Relaxed structures: Cs2Rh2NiS4

Biaxial strain was applied to Cs2Rh2NiS4 in the (001) plane. Positive strain is tensile. Indices refer to the conventional cell of the ordered crystal (Cmme). The atoms and the rest of the lattice relaxed, so that the only stress is the imposed one.

Cs2Rh2NiS4 (Cmme), relaxed in HSE06 (VASP):
{"group": "Cmme", "cell": {"a": 9.958, "b": 15.168, "c": 6.123}, "sites": [["Cs", "8m", 0, 0.0865, 0.2468], ["Ni", "4f", 0.25, 0.25, 0.5], ["Rh", "4e", 0.25, 0.25, 0], ["Rh", "4g", 0, 0.25, 0.7837], ["S", "16o", 0.1736, 0.1515, 0.7388]]}

Cs2Rh2NiS4 (Cmme), -0.8% biaxial strain in the (001) plane, relaxed in HSE06 (VASP):
{"group": "Cmme", "cell": {"a": 9.88, "b": 15.088, "c": 6.15}, "sites": [["Cs", "8m", 0, 0.0853, 0.2469], ["Ni", "4f", 0.25, 0.25, 0.5], ["Rh", "4e", 0.25, 0.25, 0], ["Rh", "4g", 0, 0.25, 0.7832], ["S", "16o", 0.1745, 0.1509, 0.7388]]}

Cs2Rh2NiS4 (Cmme), -0.8% biaxial strain in the (001) plane, relaxed in PBEsol (Quantum ESPRESSO):
{"group": "Cmme", "cell": {"a": 9.855, "b": 14.458, "c": 6.065}, "sites": [["Cs", "8m", 0, 0.0859, 0.2537], ["Ni", "4e", 0.25, 0.25, 0], ["Rh", "4f", 0.25, 0.25, 0.5], ["Rh", "4g", 0, 0.25, 0.7248], ["S", "16o", 0.175, 0.1464, 0.7635]]}

Cs2Rh2NiS4 (Cmme), -0.8% biaxial strain in the (001) plane, relaxed in r2SCAN (VASP):
{"group": "Cmme", "cell": {"a": 9.951, "b": 14.741, "c": 6.154}, "sites": [["Cs", "8m", 0, 0.0838, 0.2532], ["Ni", "4e", 0.25, 0.25, 0], ["Rh", "4f", 0.25, 0.25, 0.5], ["Rh", "4g", 0, 0.25, 0.7231], ["S", "16o", 0.175, 0.1482, 0.7629]]}

Cs2Rh2NiS4 (Cmme), -1.6% biaxial strain in the (001) plane, relaxed in HSE06 (VASP):
{"group": "Cmme", "cell": {"a": 9.8, "b": 14.967, "c": 6.179}, "sites": [["Cs", "8m", 0, 0.0837, 0.2469], ["Ni", "4f", 0.25, 0.25, 0.5], ["Rh", "4e", 0.25, 0.25, 0], ["Rh", "4g", 0, 0.25, 0.7825], ["S", "16o", 0.1754, 0.1501, 0.7389]]}

Cs2Rh2NiS4 (Cmme), -1.6% biaxial strain in the (001) plane, relaxed in PBEsol (Quantum ESPRESSO):
{"group": "Cmme", "cell": {"a": 9.775, "b": 14.341, "c": 6.093}, "sites": [["Cs", "8m", 0, 0.0845, 0.2536], ["Ni", "4e", 0.25, 0.25, 0], ["Rh", "4f", 0.25, 0.25, 0.5], ["Rh", "4g", 0, 0.25, 0.7255], ["S", "16o", 0.1759, 0.1455, 0.7634]]}

Cs2Rh2NiS4 (Cmme), -1.6% biaxial strain in the (001) plane, relaxed in r2SCAN (VASP):
{"group": "Cmme", "cell": {"a": 9.871, "b": 14.622, "c": 6.183}, "sites": [["Cs", "8m", 0, 0.0825, 0.2468], ["Ni", "4f", 0.25, 0.25, 0.5], ["Rh", "4e", 0.25, 0.25, 0], ["Rh", "4g", 0, 0.25, 0.7763], ["S", "16o", 0.1759, 0.1474, 0.7371]]}

Cs2Rh2NiS4 (Cmme), -2.4% biaxial strain in the (001) plane, relaxed in HSE06 (VASP):
{"group": "Cmme", "cell": {"a": 9.72, "b": 14.845, "c": 6.209}, "sites": [["Cs", "8m", 0, 0.082, 0.247], ["Ni", "4f", 0.25, 0.25, 0.5], ["Rh", "4e", 0.25, 0.25, 0], ["Rh", "4g", 0, 0.25, 0.7817], ["S", "16o", 0.1764, 0.1493, 0.739]]}

Cs2Rh2NiS4 (Cmme), -2.4% biaxial strain in the (001) plane, relaxed in PBEsol (Quantum ESPRESSO):
{"group": "Cmme", "cell": {"a": 9.696, "b": 14.224, "c": 6.123}, "sites": [["Cs", "8m", 0, 0.0832, 0.2465], ["Ni", "4f", 0.25, 0.25, 0.5], ["Rh", "4e", 0.25, 0.25, 0], ["Rh", "4g", 0, 0.25, 0.7738], ["S", "16o", 0.1768, 0.1447, 0.7366]]}

Cs2Rh2NiS4 (Cmme), -2.4% biaxial strain in the (001) plane, relaxed in r2SCAN (VASP):
{"group": "Cmme", "cell": {"a": 9.791, "b": 14.503, "c": 6.213}, "sites": [["Cs", "8m", 0, 0.0812, 0.2469], ["Ni", "4f", 0.25, 0.25, 0.5], ["Rh", "4e", 0.25, 0.25, 0], ["Rh", "4g", 0, 0.25, 0.7757], ["S", "16o", 0.1768, 0.1466, 0.7372]]}

Cs2Rh2NiS4 (Cmme), -2.4% biaxial strain in the (001) plane, other dimensions held, relaxed in HSE06 (VASP):
{"group": "Cmme", "cell": {"a": 9.72, "b": 14.845, "c": 6.122}, "sites": [["Cs", "8m", 0, 0.0819, 0.2466], ["Ni", "4f", 0.25, 0.25, 0.5], ["Rh", "4e", 0.25, 0.25, 0], ["Rh", "4g", 0, 0.25, 0.7815], ["S", "16o", 0.1753, 0.1487, 0.7387]]}

Cs2Rh2NiS4 (Cmme), -2.4% biaxial strain in the (001) plane, other dimensions held, relaxed in PBEsol (Quantum ESPRESSO):
{"group": "Cmme", "cell": {"a": 9.696, "b": 14.224, "c": 6.036}, "sites": [["Cs", "8m", 0, 0.0833, 0.246], ["Ni", "4f", 0.25, 0.25, 0.5], ["Rh", "4e", 0.25, 0.25, 0], ["Rh", "4g", 0, 0.25, 0.7732], ["S", "16o", 0.1759, 0.1439, 0.7364]]}

Cs2Rh2NiS4 (Cmme), -2.4% biaxial strain in the (001) plane, other dimensions held, relaxed in r2SCAN (VASP):
{"group": "Cmme", "cell": {"a": 9.791, "b": 14.503, "c": 6.126}, "sites": [["Cs", "8m", 0, 0.0814, 0.2465], ["Ni", "4f", 0.25, 0.25, 0.5], ["Rh", "4e", 0.25, 0.25, 0], ["Rh", "4g", 0, 0.25, 0.7753], ["S", "16o", 0.1759, 0.146, 0.7369]]}
